Relaxed structures: PbCdTe2

In PbCdTe2, every Pb atom was replaced by Mg, Zn, Sn or Hg. Each began in the structure of PbCdTe2, and the atoms and the lattice relaxed within its symmetry.

MgCdTe2 (R3m), unstable to distortion according to a learned potential, relaxed in PBE+D3(BJ) (GPAW):
{"group": "R3m", "cell": {"a": 4.489, "c": 23.479}, "sites": [["Cd", "3a", 0, 0, 0.9308], ["Mg", "3a", 0, 0, 0.1803], ["Te", "3a", 0, 0, 0.6416], ["Te", "3a", 0, 0, 0.805]]}

ZnCdTe2 (R3m), unstable to distortion according to a learned potential, relaxed in PBE+D3(BJ) (GPAW) (doubtful):
{"group": "R3m", "cell": {"a": 4.456, "c": 22.597}, "sites": [["Cd", "3a", 0, 0, 0.9921], ["Te", "3a", 0, 0, 0.6186], ["Te", "3a", 0, 0, 0.8163], ["Zn", "3a", 0, 0, 0.1308]]}

SnCdTe2 (R3m), relaxed in PBE+D3(BJ) (GPAW):
{"group": "R3m", "cell": {"a": 4.394, "c": 24.741}, "sites": [["Cd", "3a", 0, 0, 0.9942], ["Sn", "3a", 0, 0, 0.1093], ["Te", "3a", 0, 0, 0.617], ["Te", "3a", 0, 0, 0.8371]]}

HgCdTe2 (R3m), unstable to distortion according to a learned potential, relaxed in PBE+D3(BJ) (GPAW) (doubtful):
{"group": "R3m", "cell": {"a": 4.626, "c": 23.037}, "sites": [["Cd", "3a", 0, 0, 0.0485], ["Hg", "3a", 0, 0, 0.8739], ["Te", "3a", 0, 0, 0.1749], ["Te", "3a", 0, 0, 0.345]]}

HgCdTe2 (R3m), held on the lattice of PbCdTe2, relaxed in PBE+D3(BJ) (GPAW):
{"group": "R3m", "cell": {"a": 4.534, "c": 24.982}, "sites": [["Cd", "3a", 0, 0, 0.9891], ["Hg", "3a", 0, 0, 0.1231], ["Te", "3a", 0, 0, 0.6242], ["Te", "3a", 0, 0, 0.8214]]}
